Relaxed structures from a DFT study of S on O's site in La2O3 (P-3m1)

They can include metastable forms and reference structures, such as a clean host or a free molecule. Learned potentials proposed many of the starting structures, and made any amorphous part.

A periodic cell (La24O35S), relaxed in r2SCAN:
60
Lattice="7.8705 0 -6.1266 -3.9353 6.8161 -6.1266 3.9353 6.8161 6.1266" pbc="T T T"
O 5.933 5.639 -8.219
O 1.914 5.671 -8.221
O 3.952 9.136 -8.219
La 3.908 4.556 -7.592
La 5.904 7.926 -7.595
La 1.983 7.969 -7.593
O 5.908 3.364 -6.1
O -0.037 6.836 -6.113
O 3.931 6.816 -6.131
O 5.943 10.243 -6.11
La 4.006 2.273 -4.651
La 7.837 9.146 -4.65
La 1.989 5.659 -4.626
La 5.908 5.709 -4.629
La -0.037 9.027 -4.65
La 3.904 9.076 -4.623
La 7.875 2.359 -4.501
La -1.901 5.627 -4.497
La 5.822 12.462 -4.497
O 3.958 4.552 -3.97
O 1.96 7.928 -3.97
O 5.884 7.968 -3.97
O 5.923 1.132 -3.867
O 0.06 4.518 -3.936
O 7.861 4.611 -3.932
O -1.983 7.934 -3.869
O 3.879 11.319 -3.941
O 7.858 11.379 -3.868
O 0.01 2.254 -2.262
O 9.849 5.698 -2.262
O 1.946 12.499 -2.262
O 3.988 2.31 -2.197
O 1.984 5.666 -2.162
O 5.906 5.704 -2.162
O 0.004 9.019 -2.194
O 3.914 9.079 -2.162
O 7.808 9.119 -2.193
La 2.044 1.17 -1.634
La 9.768 8.007 -1.629
La -0.009 11.272 -1.63
La 0.034 4.482 -1.477
La 3.963 4.548 -1.503
La 7.901 4.605 -1.479
La 1.962 7.927 -1.504
La 5.884 7.972 -1.504
La 3.862 11.356 -1.48
S 0 0 -0.001
O 1.931 3.386 -0.023
O 5.894 3.408 -0.005
O 0.001 6.815 -0.003
O 3.933 6.816 0.002
O 7.912 6.804 -0.029
O 5.898 10.228 -0.008
O 1.963 10.268 -0.019
La 1.962 5.703 1.464
La 5.879 5.661 1.465
La 3.956 9.079 1.466
O 3.916 4.495 2.091
O 1.935 7.991 2.091
O 5.953 7.958 2.084

A periodic cell (La24O35S, charge +2), relaxed in r2SCAN:
60
Lattice="7.8705 0 -6.1266 -3.9353 6.8161 -6.1266 3.9353 6.8161 6.1266" pbc="T T T"
O 5.92 5.64 -8.316
O 1.902 5.688 -8.249
O 3.89 9.159 -8.245
La 3.889 4.625 -7.633
La 5.821 7.925 -7.647
La 1.949 7.973 -7.62
O 3.967 6.828 -6.206
O -0.047 6.862 -6.158
O 5.933 10.033 -6.171
O 6.037 3.414 -6.142
La 3.93 2.274 -4.672
La 1.992 5.655 -4.7
La -0.101 9.025 -4.697
La 5.993 5.696 -4.605
La 3.947 9.034 -4.635
La 7.822 9.082 -4.622
La 7.825 2.485 -4.479
La -1.901 5.583 -4.543
La 5.779 12.475 -4.524
O 3.992 4.553 -4.057
O -2.13 7.905 -4.101
O 1.943 7.953 -4.073
O 0.043 4.493 -4.023
O 3.87 11.305 -3.98
O 7.825 11.367 -3.954
O 5.886 1.151 -3.936
O 5.903 7.92 -3.95
O 8.074 4.723 -3.705
O 0.03 2.275 -2.261
O 2.001 5.67 -2.267
O -0.05 8.909 -2.298
O 3.957 2.312 -2.236
O 5.918 5.671 -2.19
O 3.911 9.054 -2.196
O 7.785 9.179 -2.174
O 1.955 12.458 -2.203
La 2.066 1.154 -1.642
La 0.051 4.533 -1.562
La 3.972 4.556 -1.594
La 1.966 7.9 -1.618
La 9.757 8.267 -1.553
La 5.89 7.943 -1.493
La 0.137 11.068 -1.547
La 3.91 11.316 -1.501
La 7.794 4.572 -1.33
O 10.464 6.053 -0.886
O 5.906 3.518 -0.099
O 1.897 10.146 -0.085
O 1.925 3.505 -0.02
O 0.036 6.718 -0.001
O 3.9 6.788 -0.002
O 7.738 6.821 -0.039
S 11.737 6.807 -0.033
O 5.87 10.207 -0.01
La 1.991 5.71 1.251
La 5.826 5.651 1.519
La 3.939 9.027 1.472
O 5.922 7.937 2.118
O 3.817 4.513 2.229
O 1.927 7.89 2.232

A periodic cell (La24O35S, charge +4, atomic moments summing to 1.7 μB), relaxed in r2SCAN:
60
Lattice="7.8705 0 -6.1266 -3.9353 6.8161 -6.1266 3.9353 6.8161 6.1266" pbc="T T T"
O 5.927 5.625 -8.334
O 1.869 5.679 -8.256
O 3.899 9.16 -8.26
La 3.878 4.653 -7.653
La 5.816 7.895 -7.661
La 1.984 7.957 -7.623
O 5.999 3.428 -6.16
O 3.942 6.825 -6.232
O 5.908 10.148 -6.195
S 7.821 0.025 -6.103
O -0.045 6.837 -6.145
La 3.943 2.288 -4.69
La 1.998 5.639 -4.67
La -0.096 9.019 -4.693
La 7.824 9.074 -4.651
La -1.844 5.574 -4.56
La 5.987 5.72 -4.599
La 3.908 9.038 -4.625
La 7.873 2.533 -4.488
La 5.705 12.421 -4.494
O 4 4.55 -4.06
O -2.149 7.883 -4.125
O 1.938 7.94 -4.078
O 5.959 1.118 -4.02
O 0.058 4.446 -3.996
O 5.886 7.95 -3.983
O 7.823 11.428 -4.038
O 3.8 11.307 -3.937
O 8.078 4.748 -3.7
O 4.006 2.281 -2.266
O -0.07 8.888 -2.302
O 0.038 2.209 -2.209
O 2.004 5.652 -2.241
O 5.907 5.696 -2.186
O 3.906 9.052 -2.193
O 7.77 9.232 -2.237
O 1.889 12.474 -2.131
La 2.114 1.164 -1.633
La 0.058 4.514 -1.555
La 3.985 4.543 -1.602
La 1.96 7.888 -1.625
La 9.702 8.292 -1.552
La 5.884 7.969 -1.525
La 0.113 11.023 -1.532
La 3.876 11.303 -1.471
La 7.771 4.576 -1.34
O 10.571 6.131 -0.822
O 5.889 3.51 -0.087
O 7.853 6.847 -0.097
O 1.889 10.114 -0.095
O 1.933 3.481 -0.01
O 0.023 6.746 0.001
O 3.918 6.79 0.033
O 5.895 10.181 -0.007
La 1.986 5.73 1.253
La 5.764 5.628 1.548
La 3.965 8.992 1.489
O 5.959 7.912 2.131
O 1.925 7.902 2.245
O 3.787 4.507 2.26

A periodic cell (La24O35S, charge -2), relaxed in r2SCAN:
60
Lattice="7.8705 0 -6.1266 -3.9353 6.8161 -6.1266 3.9353 6.8161 6.1266" pbc="T T T"
O 5.927 5.644 -8.209
O 1.91 5.652 -8.239
O 3.856 9.045 -8.148
La 3.91 4.568 -7.607
La 1.939 7.942 -7.567
La 5.939 8.025 -7.642
O 1.975 3.418 -6.121
O 5.834 3.424 -6.144
O -0.045 6.795 -6.145
O 3.862 6.778 -6.077
O 5.947 10.277 -6.128
La 5.872 5.74 -4.652
La 7.849 9.132 -4.669
La 4.028 2.29 -4.623
La 1.992 5.67 -4.587
La -0.098 9.102 -4.571
La 3.867 9.086 -4.643
La -1.901 5.593 -4.51
La 5.836 12.48 -4.514
La 7.987 2.361 -4.424
O 7.748 4.642 -3.973
O 1.958 7.925 -3.955
O 5.873 7.997 -4.007
O 5.916 1.143 -3.856
O 0.073 4.523 -3.899
O 3.954 4.563 -3.928
O -1.936 7.802 -3.878
O 3.904 11.322 -3.95
O 7.864 11.362 -3.886
O 1.962 12.509 -2.257
O 0.012 2.288 -2.231
O 3.976 2.33 -2.161
O 5.922 5.726 -2.163
O 9.816 5.849 -2.237
O 3.926 9.088 -2.185
O 7.805 9.129 -2.218
O 2.007 5.653 -2.111
O 0.13 9.007 -2.138
La -0.108 11.289 -1.691
La 2.043 1.172 -1.6
La 9.779 8.057 -1.607
La 7.976 4.548 -1.543
La 4.015 4.566 -1.471
La 2.009 7.908 -1.464
La 5.888 7.978 -1.529
La 3.851 11.362 -1.491
La 0.029 4.521 -1.448
S 0.003 0.007 0.005
O 1.929 3.371 0.014
O 5.912 3.422 0.003
O 0.005 6.819 0.005
O 4.019 6.871 -0.042
O 7.924 6.857 0.033
O 2.044 10.228 0.032
La 1.937 5.623 1.527
La 5.941 5.709 1.455
La 3.967 9.083 1.491
O 4.023 4.604 2.031
O 1.95 8.006 2.091
O 5.968 8.001 2.124

A periodic cell (La24O35S, charge -1, atomic moments summing to 0.5 μB), relaxed in r2SCAN:
60
Lattice="7.8705 0 -6.1266 -3.9353 6.8161 -6.1266 3.9353 6.8161 6.1266" pbc="T T T"
O 5.944 5.639 -8.225
O 1.91 5.673 -8.231
O 3.947 9.147 -8.222
La 3.917 4.563 -7.614
La 5.909 7.933 -7.612
La 1.994 7.969 -7.612
O 1.964 3.416 -6.128
O 5.899 3.392 -6.106
O -0.016 6.845 -6.116
O 3.935 6.817 -6.122
O 5.939 10.244 -6.12
La 3.997 2.282 -4.652
La -0.032 9.036 -4.65
La 7.832 9.139 -4.653
La 1.988 5.668 -4.614
La 5.908 5.708 -4.617
La 3.906 9.084 -4.616
La 7.881 2.345 -4.502
La -1.915 5.642 -4.504
La 5.84 12.473 -4.508
O 3.962 4.555 -3.968
O 1.965 7.939 -3.969
O 5.891 7.969 -3.971
O 5.905 1.154 -3.883
O 0.056 4.53 -3.931
O 7.865 4.608 -3.931
O -1.948 7.945 -3.877
O 3.891 11.329 -3.934
O 7.875 11.351 -3.883
O 9.825 5.696 -2.251
O -0.001 2.287 -2.245
O 3.983 2.313 -2.197
O 1.985 5.67 -2.156
O 5.91 5.702 -2.158
O 0.013 9.032 -2.196
O 3.913 9.086 -2.162
O 7.818 9.112 -2.194
O 1.97 12.488 -2.246
La 2.035 1.17 -1.621
La 9.789 7.997 -1.623
La -0.004 11.294 -1.627
La 0.045 4.496 -1.475
La 3.969 4.555 -1.512
La 7.908 4.606 -1.476
La 1.969 7.931 -1.511
La 5.887 7.974 -1.513
La 3.879 11.36 -1.474
S 0.002 0.004 0.001
O 1.942 3.391 -0.013
O 5.905 3.411 -0.002
O 0.004 6.818 0
O 3.938 6.824 -0.007
O 7.894 6.804 -0.011
O 1.978 10.247 -0.018
La 1.967 5.71 1.484
La 5.88 5.677 1.484
La 3.956 9.08 1.485
O 3.93 4.496 2.093
O 1.931 8 2.099
O 5.965 7.971 2.101

A periodic cell (La24O35S, charge +1, atomic moments summing to 0.8 μB), relaxed in r2SCAN:
60
Lattice="7.8705 0 -6.1266 -3.9353 6.8161 -6.1266 3.9353 6.8161 6.1266" pbc="T T T"
O 5.935 5.632 -8.237
O 1.911 5.679 -8.22
O 3.953 9.147 -8.242
La 3.895 4.574 -7.596
La 5.878 7.913 -7.612
La 1.987 7.974 -7.596
O 3.949 6.827 -6.16
O 5.951 3.372 -6.091
O -0.047 6.836 -6.119
O 1.974 10.219 -6.128
O 5.915 10.228 -6.11
La 4.006 2.277 -4.653
La -0.036 9.015 -4.681
La 1.99 5.658 -4.633
La 5.918 5.707 -4.613
La 3.903 9.08 -4.617
La 7.814 9.151 -4.65
La 7.837 2.412 -4.504
La -1.894 5.572 -4.498
La 5.795 12.457 -4.491
O 3.964 4.556 -3.983
O 1.954 7.925 -3.978
O 5.882 7.963 -3.957
O 5.925 1.132 -3.879
O 0.069 4.5 -3.946
O 7.899 4.649 -3.901
O -2.037 7.905 -3.929
O 3.869 11.313 -3.923
O 7.847 11.379 -3.873
O 0.02 2.25 -2.259
O 1.945 12.505 -2.254
O 3.997 2.317 -2.206
O 1.989 5.662 -2.175
O 9.907 5.729 -2.195
O -0.029 8.988 -2.225
O 7.799 9.128 -2.175
O 5.914 5.704 -2.149
O 3.9 9.07 -2.148
La 2.07 1.178 -1.642
La 9.768 8.06 -1.632
La 0.034 11.226 -1.629
La 0.045 4.49 -1.478
La 3.968 4.553 -1.516
La 7.906 4.61 -1.451
La 1.947 7.913 -1.52
La 5.868 7.973 -1.502
La 3.873 11.351 -1.479
O 1.941 3.407 -0.013
O 0 6.804 -0.009
O 3.915 6.804 0.021
O 7.915 6.782 0.005
S 11.803 6.815 -0.002
O 5.892 10.23 -0.003
O 1.92 10.275 -0.033
La 1.991 5.716 1.483
La 5.889 5.663 1.463
La 3.97 9.062 1.462
O 3.919 4.484 2.107
O 1.924 8.003 2.105
O 5.957 7.961 2.085

A periodic cell (La24O35S, charge +3, atomic moments summing to 0.8 μB), relaxed in r2SCAN:
60
Lattice="7.8705 0 -6.1266 -3.9353 6.8161 -6.1266 3.9353 6.8161 6.1266" pbc="T T T"
O 5.921 5.629 -8.337
O 3.89 9.157 -8.263
O 1.877 5.676 -8.245
La 5.81 7.898 -7.666
La 3.883 4.635 -7.645
La 1.966 7.96 -7.631
O 6.009 3.428 -6.151
O 3.953 6.828 -6.215
O -0.055 6.856 -6.159
O 5.917 10.106 -6.191
La 3.938 2.263 -4.692
La 1.992 5.641 -4.687
La -0.103 9.016 -4.704
La -1.9 5.571 -4.566
La 5.983 5.703 -4.605
La 3.911 9.04 -4.624
La 7.818 9.082 -4.635
La 7.85 2.505 -4.499
La 5.737 12.428 -4.488
O 3.993 4.539 -4.064
O -2.159 7.885 -4.142
O 1.932 7.939 -4.081
O 5.945 1.111 -4
O 0.037 4.482 -4.027
O 5.886 7.934 -3.973
O 7.81 11.402 -4
O 3.829 11.31 -3.933
O 8.096 4.729 -3.704
O 3.982 2.282 -2.258
O 2.006 5.658 -2.25
O -0.072 8.893 -2.309
O 0.036 2.252 -2.247
O 5.914 5.679 -2.194
O 3.898 9.053 -2.185
O 7.778 9.201 -2.208
O 1.893 12.473 -2.142
La 2.085 1.174 -1.631
La 0.051 4.524 -1.575
La 3.984 4.543 -1.605
La 1.956 7.89 -1.626
La 9.741 8.295 -1.567
La 5.879 7.957 -1.512
La 0.107 11.033 -1.537
La 3.88 11.311 -1.461
La 7.792 4.571 -1.343
O 10.519 6.11 -0.887
O 5.894 3.506 -0.073
O 7.809 6.811 -0.057
O 1.886 10.124 -0.089
O 1.927 3.473 -0.024
O 0.014 6.747 -0.01
O 3.925 6.779 0.015
S 11.722 6.818 -0.035
O 5.886 10.18 -0.007
La 1.988 5.721 1.249
La 5.791 5.631 1.546
La 3.952 9.016 1.48
O 5.943 7.917 2.134
O 1.921 7.885 2.231
O 3.784 4.509 2.253

A periodic cell (La24O35S), relaxed in r2SCAN:
60
Lattice="7.8705 0 -6.1266 -3.9353 6.8161 -6.1266 3.9353 6.8161 6.1266" pbc="T T T"
O 1.921 5.573 -8.322
O 5.99 5.623 -8.276
S 3.936 9.087 -7.905
La 3.962 4.563 -7.623
La 1.651 7.74 -7.599
La 6.245 7.784 -7.6
O -0.081 6.723 -6.204
O 5.957 3.349 -6.108
O 3.941 6.473 -6.014
O 6.194 10.399 -6.013
La 3.933 9.087 -4.769
La 3.905 2.221 -4.614
La 7.872 2.273 -4.621
La 2.026 5.614 -4.634
La 5.848 5.648 -4.628
La -1.912 5.681 -4.613
La -0.001 9.149 -4.628
La 7.897 9.169 -4.636
La 5.959 12.46 -4.625
O 1.987 7.933 -4.092
O 5.906 7.979 -4.093
O 3.909 11.349 -4.096
O 0.033 4.531 -3.957
O 5.869 1.105 -3.908
O 3.958 4.448 -3.913
O 7.862 4.586 -3.909
O -1.928 7.937 -3.907
O 7.942 11.424 -3.909
O 3.934 9.087 -2.298
O 0.001 2.275 -2.209
O 2.004 5.674 -2.21
O 5.838 5.775 -2.199
O 0.117 9.099 -2.198
O 7.858 9.121 -2.21
O 1.941 12.466 -2.209
O 3.839 2.223 -2.148
O 9.845 5.789 -2.15
La 2.057 7.918 -1.557
La 5.886 8.047 -1.559
La 3.862 11.299 -1.567
La 1.881 1.088 -1.505
La 0.079 4.495 -1.504
La 3.944 4.511 -1.503
La 7.848 4.919 -1.475
La 9.844 8.052 -1.504
La -0.035 11.371 -1.494
O 0.115 6.789 -0.076
O 7.835 6.929 -0.079
O 0.025 0.079 0.02
O 1.888 3.392 0.016
O 3.888 6.865 -0.02
O 2.037 10.24 -0.022
O 5.882 10.155 -0.023
O 5.602 3.577 0.114
La 1.935 5.73 1.512
La 5.821 5.662 1.494
La 3.937 9.086 1.473
O 3.841 4.57 2.215
O 5.877 7.929 2.171
O 1.961 7.988 2.171

A periodic cell (La24O35S, charge +2), relaxed in r2SCAN:
60
Lattice="7.8705 0 -6.1266 -3.9353 6.8161 -6.1266 3.9353 6.8161 6.1266" pbc="T T T"
O 5.911 5.461 -8.388
O 1.922 5.685 -8.3
S 4.117 9.222 -7.797
La 3.882 4.538 -7.666
La 6.231 7.599 -7.654
La 1.714 7.826 -7.415
O 5.279 9.862 -6.717
O -0.078 6.738 -6.229
O 7.851 0.175 -6.084
O 6.003 3.324 -6.066
O 3.96 6.485 -6.08
La 7.951 2.351 -4.656
La -1.953 5.617 -4.679
La 3.856 9.096 -4.68
La 2.029 5.597 -4.602
La 5.848 5.677 -4.611
La 7.98 9.035 -4.631
La -0.032 9.134 -4.565
La 3.997 2.26 -4.539
La 5.921 12.726 -4.536
O 7.74 11.331 -4.208
O 1.933 7.909 -4.071
O 5.908 8.044 -4.124
O 3.987 11.395 -4.1
O 0.037 4.525 -4.009
O 3.973 4.473 -3.881
O 7.863 4.652 -3.864
O -1.925 7.868 -3.902
O 6.052 1.263 -3.672
O 3.912 9.107 -2.268
O 7.897 9.109 -2.261
O 0.061 2.273 -2.237
O 2 5.661 -2.186
O 5.806 5.86 -2.173
O 1.918 12.443 -2.182
O 3.884 2.24 -2.08
O 9.9 5.758 -2.084
O 0.057 9.079 -2.101
La 0.084 4.469 -1.552
La 5.887 8.121 -1.574
La 3.897 11.338 -1.551
La 1.931 1.091 -1.514
La 3.954 4.539 -1.467
La 7.814 5.061 -1.481
La 2.048 7.907 -1.53
La 9.902 8.067 -1.5
La 0.015 11.357 -1.507
O 0.091 6.74 -0.07
O 5.935 10.197 -0.071
O 3.904 6.848 0.023
O 7.995 6.993 0.009
O 2.028 10.213 -0.022
O 1.906 3.405 0.077
O 5.661 3.531 0.137
La 1.975 5.693 1.53
La 5.843 5.662 1.517
La 3.986 9.068 1.475
O 5.952 7.929 2.164
O 1.994 7.961 2.164
O 3.883 4.548 2.268

A periodic cell (La24O35S, charge +4), relaxed in r2SCAN:
60
Lattice="7.8705 0 -6.1266 -3.9353 6.8161 -6.1266 3.9353 6.8161 6.1266" pbc="T T T"
O 5.253 8.222 -9.726
S 3.932 7.398 -9.224
O 5.865 5.818 -8.421
O 1.922 5.796 -8.255
La 3.918 4.561 -7.663
La 5.987 7.908 -7.194
La 1.773 7.954 -7.239
O 2.176 10.142 -6.291
O 7.824 6.756 -6.16
O 5.68 10.176 -6.233
O 2.139 3.428 -6.06
O 5.798 3.502 -6.1
O -0.182 6.999 -6.093
O 3.946 6.825 -5.966
La 7.851 2.586 -5.359
La 3.927 2.346 -4.653
La -2.088 5.623 -4.741
La 2.062 5.668 -4.583
La 7.921 9.05 -4.557
La 5.892 12.49 -4.601
La 5.904 5.654 -4.507
La 3.915 9.115 -4.51
La -0.174 9.021 -4.434
O -0.027 4.613 -4.082
O 1.88 7.996 -3.972
O 5.92 7.965 -3.96
O 7.792 11.259 -4.03
O 7.897 4.405 -3.944
O 3.962 4.527 -3.858
O 3.955 11.392 -3.907
O 6.542 1.396 -3.591
O 4.015 2.202 -2.257
O 9.882 5.644 -2.255
O 2.005 5.692 -2.177
O 7.905 9.087 -2.16
O 1.953 12.494 -2.204
O -0.001 2.38 -2.071
O 5.95 5.709 -2.091
O -0.092 9.005 -2.083
O 3.945 9.112 -2.066
La -0.048 4.728 -1.734
La 2.005 1.13 -1.64
La 9.836 7.878 -1.608
La 3.979 4.52 -1.477
La 7.919 4.594 -1.503
La 1.986 7.943 -1.487
La 5.926 7.974 -1.493
La 0.009 11.342 -1.529
La 3.909 11.392 -1.508
O 3.927 6.77 0.016
O 8.084 6.777 0.029
O 11.782 6.834 -0.034
O 1.937 10.308 0.027
O 2.097 3.352 0.053
La 2.035 5.642 1.48
La 5.915 5.67 1.492
La 3.952 9.112 1.475
O 4.003 4.447 2.143
O 2.024 7.934 2.122
O 5.917 7.958 2.077

A periodic cell (La24O35S, charge -2), relaxed in r2SCAN:
60
Lattice="7.8705 0 -6.1266 -3.9353 6.8161 -6.1266 3.9353 6.8161 6.1266" pbc="T T T"
O 1.891 5.585 -8.307
O 5.895 5.517 -8.226
S 4.013 9.068 -7.94
La 6.325 7.722 -7.707
La 3.903 4.535 -7.618
La 1.706 7.753 -7.578
O 7.783 0.107 -6.19
O -0.035 6.733 -6.164
O 5.845 3.305 -6.082
O 3.876 6.455 -6.027
O 6.155 10.474 -5.99
La 3.999 9.138 -4.821
La 7.82 2.308 -4.654
La 5.798 5.648 -4.67
La 7.909 9.19 -4.675
La 3.897 2.22 -4.603
La 1.962 5.687 -4.584
La 0.011 9.066 -4.568
La 5.968 12.487 -4.606
La -1.814 5.699 -4.55
O 2.111 8.022 -4.158
O -2.06 8.002 -4.063
O 5.929 7.971 -4.133
O 3.918 11.379 -4.067
O 0.077 4.398 -4.002
O 7.825 4.601 -3.955
O 5.856 1.115 -3.886
O 3.952 4.425 -3.92
O 7.939 11.437 -3.927
O 3.944 9.091 -2.303
O 7.84 9.1 -2.264
O -0.011 2.272 -2.201
O 2.148 5.632 -2.199
O 5.835 5.766 -2.243
O 9.808 5.788 -2.195
O 0.123 9.24 -2.158
O 1.946 12.494 -2.17
O 3.857 2.198 -2.118
La 1.991 7.888 -1.66
La 0.124 4.578 -1.594
La 5.876 8.031 -1.601
La 1.872 1.122 -1.473
La 3.981 4.475 -1.476
La 7.828 4.903 -1.511
La 9.828 8.054 -1.54
La 3.847 11.281 -1.544
La -0.051 11.433 -1.489
O 0.149 6.785 -0.079
O 7.812 6.917 -0.088
O 5.876 10.091 -0.073
O 1.9 3.436 -0.031
O 3.94 6.816 0.007
O 2.046 10.248 -0.001
O 5.705 3.583 0.081
La 1.934 5.703 1.471
La 5.822 5.652 1.517
La 3.929 9.028 1.453
O 1.949 7.969 2.14
O 3.852 4.576 2.201
O 5.88 7.916 2.207

A periodic cell (La24O35S, charge -1, atomic moments summing to 0.5 μB), relaxed in r2SCAN:
60
Lattice="7.8705 0 -6.1266 -3.9353 6.8161 -6.1266 3.9353 6.8161 6.1266" pbc="T T T"
O 1.996 5.513 -8.303
O 6.004 5.634 -8.288
S 3.898 9.054 -7.911
La 1.597 7.706 -7.671
La 3.997 4.553 -7.612
La 6.233 7.793 -7.617
O -0.081 6.716 -6.178
O 5.99 3.383 -6.141
O 3.975 6.469 -5.992
O 6.168 10.373 -6.019
La 3.932 9.047 -4.792
La 3.894 2.172 -4.567
La 7.902 2.281 -4.632
La 2.031 5.604 -4.645
La 5.855 5.638 -4.61
La -1.915 5.689 -4.629
La 0.012 9.166 -4.639
La 7.889 9.172 -4.616
La 5.92 12.472 -4.587
O 1.982 7.927 -4.099
O 5.914 7.97 -4.083
O 3.911 11.268 -4.118
O 5.949 1.147 -3.98
O 0.033 4.538 -3.962
O 3.967 4.444 -3.911
O 7.868 4.588 -3.899
O -1.913 7.948 -3.92
O 7.945 11.419 -3.916
O 3.935 9.089 -2.29
O 0.001 2.276 -2.196
O 2.005 5.688 -2.225
O 5.849 5.79 -2.187
O 0.111 9.095 -2.209
O 7.87 9.113 -2.19
O 1.866 12.415 -2.194
O 3.823 2.313 -2.115
O 9.825 5.79 -2.135
La 1.912 1.055 -1.552
La 2.055 7.93 -1.575
La 5.886 8.063 -1.55
La 3.858 11.345 -1.617
La 0.092 4.496 -1.517
La 3.951 4.549 -1.486
La 7.836 4.893 -1.466
La 9.859 8.044 -1.486
La -0.069 11.358 -1.488
O 0.115 6.802 -0.078
O 7.82 6.906 -0.052
O 0.038 0.063 0.002
O 1.897 3.433 0.031
O 3.867 6.885 -0.032
O 5.897 10.147 0.002
O 2.005 10.239 -0.004
O 5.613 3.609 0.121
La 1.938 5.735 1.522
La 5.862 5.674 1.533
La 3.91 9.108 1.47
O 3.83 4.578 2.209
O 1.955 7.991 2.187
O 5.802 7.957 2.157

A periodic cell (La24O35S, charge +1, atomic moments summing to 0.8 μB), relaxed in r2SCAN:
60
Lattice="7.8705 0 -6.1266 -3.9353 6.8161 -6.1266 3.9353 6.8161 6.1266" pbc="T T T"
O 5.951 5.533 -8.355
O 1.91 5.629 -8.317
S 4.056 9.166 -7.782
La 3.918 4.552 -7.657
La 6.262 7.67 -7.634
La 1.686 7.786 -7.515
O -0.068 6.745 -6.235
O 5.899 10.288 -6.191
O 7.852 0.147 -6.102
O 5.997 3.336 -6.098
O 3.957 6.431 -6.06
La -1.949 5.638 -4.655
La 3.915 9.11 -4.703
La 3.944 2.24 -4.586
La 7.912 2.301 -4.633
La 2.039 5.603 -4.626
La 5.847 5.646 -4.613
La -0.007 9.126 -4.606
La 7.924 9.091 -4.64
La 5.905 12.6 -4.584
O 1.981 7.921 -4.081
O 5.903 7.994 -4.086
O 3.916 11.383 -4.057
O 7.826 11.377 -4.072
O 0.033 4.532 -4.01
O 3.969 4.457 -3.884
O 7.86 4.599 -3.872
O -1.932 7.896 -3.902
O 5.947 1.175 -3.797
O 0.023 2.276 -2.257
O 3.937 9.103 -2.253
O 7.872 9.112 -2.251
O 2 5.666 -2.202
O 5.826 5.815 -2.17
O 9.876 5.796 -2.154
O 0.101 9.073 -2.161
O 1.91 12.461 -2.188
O 3.862 2.226 -2.121
La 2.065 7.905 -1.551
La 5.897 8.078 -1.556
La 1.895 1.095 -1.517
La 0.083 4.475 -1.537
La 3.954 4.523 -1.48
La 7.849 5.012 -1.477
La 9.873 8.068 -1.512
La 3.859 11.332 -1.547
La -0.036 11.353 -1.509
O 0.086 6.753 -0.063
O 1.872 3.38 0.031
O 3.881 6.837 0.012
O 7.951 6.962 -0.03
O 2.016 10.232 -0.022
O 5.949 10.171 -0.041
O 5.607 3.553 0.132
La 1.943 5.708 1.506
La 5.806 5.663 1.51
La 3.952 9.079 1.454
O 1.963 7.979 2.139
O 3.848 4.542 2.241
O 5.908 7.93 2.154

A periodic cell (La24O35S, charge +3, atomic moments summing to 0.8 μB), relaxed in r2SCAN:
60
Lattice="7.8705 0 -6.1266 -3.9353 6.8161 -6.1266 3.9353 6.8161 6.1266" pbc="T T T"
S 3.878 7.661 -9.342
O 5.891 5.706 -8.344
O 1.887 5.721 -8.183
La 3.917 4.589 -7.645
La 1.758 7.948 -7.313
La 6.012 7.893 -7.311
O 2.134 10.143 -6.27
O 5.698 10.136 -6.258
O 7.837 6.758 -6.159
O 5.838 3.477 -6.077
O -0.149 6.98 -6.105
O 2.091 3.398 -6.033
O 3.954 6.87 -6.048
La 7.867 2.556 -5.292
La 3.942 2.346 -4.606
La -2.075 5.681 -4.648
La 2.038 5.678 -4.601
La 7.928 9.079 -4.56
La 5.925 5.659 -4.521
La -0.113 9.056 -4.464
La 3.941 9.095 -4.55
La 5.873 12.527 -4.538
O -0.014 4.615 -4.057
O 1.915 7.985 -3.976
O 5.945 7.959 -3.956
O 7.787 11.309 -4.008
O 7.885 4.385 -3.911
O 3.965 4.556 -3.894
O 3.954 11.376 -3.921
O 6.108 1.271 -3.698
O -2.233 8.09 -3.691
O 3.933 2.268 -2.189
O 9.863 5.65 -2.241
O 2.012 5.704 -2.202
O 7.904 9.107 -2.155
O 1.959 12.476 -2.209
O 0.003 2.353 -2.086
O 5.947 5.71 -2.106
O -0.017 9.035 -2.081
O 3.958 9.095 -2.092
La -0.001 4.683 -1.688
La 1.977 1.094 -1.605
La 9.832 7.887 -1.588
La 3.968 4.55 -1.48
La 7.912 4.59 -1.469
La 2.009 7.945 -1.487
La 5.938 7.982 -1.49
La 0.006 11.358 -1.505
La 3.885 11.357 -1.478
O 2.036 3.442 0.04
O 8.037 6.743 -0.011
O 3.928 6.779 0.03
O 1.946 10.296 0.039
La 2.022 5.647 1.493
La 5.916 5.673 1.505
La 3.959 9.112 1.494
O 2.008 7.941 2.139
O 5.923 7.945 2.111
O 3.99 4.485 2.153
O 3.938 6.813 6.019
